Crystal record: La2LuCr3O9 (P63cm)

The starting structure is that of LuFeO3 (P63cm), with Fe replaced by Cr, and the Lu on one of its sites replaced by La.

VASP relaxed the atoms and the lattice in PBE+U, with PBE PAW potentials (O, Cr_pv, La, Lu_3), a 520 eV cutoff, Gaussian smearing of 0.05 eV, U = 3.7 eV on Cr d and 4×4×2 k-points along the computed cell's own vectors. r2SCAN was run once at that geometry, with no U, from the same starting spins. Its potential for Cr has the 3p shell in the core. The spins are collinear and spin–orbit coupling is left out, so no moment has an orbital part. An atom's moment is the part within a sphere round it, so the atoms' moments needn't add up to the cell's. In a test, such moments on V to Ni lay typically 0.2 to 0.4 μB from measured ordered moments. In a test, a search of spin orders like the one below ended with antiparallel spins for three in four known antiferromagnets, and with parallel ones for seven in eight ferromagnets.

Computing times, on virtual CPUs of a shared Intel Xeon server
Method | k-points | Work | Runs | Total CPU time
PBE+U (VASP) | 4×4×2 | 1 cell of 30 atoms, relaxed | 8 | 8.3 h
r2SCAN (VASP) | 4×4×2 | 1 cell of 30 atoms, fixed geometry | 1 | 1.9 h
A total includes any relaxation, mostly from another method's geometry, and further runs for band edges, spin states, other properties or references, whose cells and meshes can differ.

A machine-learned potential finds that the relaxed structure, once disturbed, distorts and gains about 22 meV per atom or more. With the Lu_3 pseudopotential, Lu's bonds to O and F come out up to about 1% shorter than in all-electron runs with the same functional, and volumes up to 4% smaller. The PBE+U formation energy is against the pure elements, each relaxed by the same method but with no U on Cr. It includes the fitted corrections of Wang et al. (2021) that the Materials Project uses: −0.687 eV for each O and −1.999 eV for each Cr. In a test on known compounds, such values lay typically 0.05 eV per atom from measured enthalpies, and over 0.18 in one case of ten. It doesn't show whether the crystal is stable against other compounds.

The crystal is hexagonal (P63cm). Its 30-atom cell in fractional coordinates:
a, b, c = 6.27, 6.27, 12.031 Å; α, β, γ = 90°, 90°, 120°
O 0 0.29 0.836
O 0.29 0 0.836
O 0.71 0.71 0.836
O 0 0.71 0.336
O 0.71 0 0.336
O 0.29 0.29 0.336
O 0 0.6659 0.6594
O 0.6659 0 0.6594
O 0.3341 0.3341 0.6594
O 0 0.3341 0.1594
O 0.3341 0 0.1594
O 0.6659 0.6659 0.1594
O 0 0 0.5221
O 0 0 0.0221
O 0.3333 0.6667 0.9845
O 0.6667 0.3333 0.9845
O 0.6667 0.3333 0.4845
O 0.3333 0.6667 0.4845
Cr 0 0.3247 0.9977
Cr 0.3247 0 0.9977
Cr 0.6753 0.6753 0.9977
Cr 0 0.6753 0.4977
Cr 0.6753 0 0.4977
Cr 0.3247 0.3247 0.4977
La 0.3333 0.6667 0.762
La 0.6667 0.3333 0.762
La 0.6667 0.3333 0.262
La 0.3333 0.6667 0.262
Lu 0 0 0.7255
Lu 0 0 0.2255

Spin moments in μB, in the same order of atoms:
PBE+U: 0.01 0.01 0.01 −0.01 −0.01 −0.01 0.00 0.00 0.00 0.00 0.00 0.00 0.07 −0.07 −0.07 −0.07 0.07 0.07 2.93 2.93 2.93 −2.93 −2.93 −2.93 0.00 0.00 0.00 0.00 0.00 0.00
r2SCAN: 0.02 0.02 0.02 −0.02 −0.02 −0.02 −0.02 −0.02 −0.02 0.02 0.02 0.02 0.16 −0.16 −0.12 −0.12 0.12 0.12 2.96 2.96 2.96 −2.96 −2.96 −2.96 0.00 0.00 0.00 0.00 0.00 0.00

Property | Method and value
Net spin moment of the 30-atom cell | PBE+U gives 0.00 μB, r2SCAN gives 0.00 μB
Formation energy | PBE+U gives −2.997 eV/atom
Volume | PBE+U gives 13.65 Å³ per atom

In PBE+U the state given has antiparallel spins that cancel, and a gap at the computed k-points. Its spins started with sizes of 4 μB on Cr. The crystal was first relaxed from a start with parallel spins, and two other patterns of signs were then tried at that geometry. The lower lay 219 meV per atom of Cr below the first state, so it was relaxed in its turn and is the one given. The first had parallel spins, with a net moment of 18.00 μB for this cell. An order that wasn't tried may lie lower. The relaxation kept the symmetry of the atoms and their starting spins. Any distortions of under 0.02 Å were then averaged out.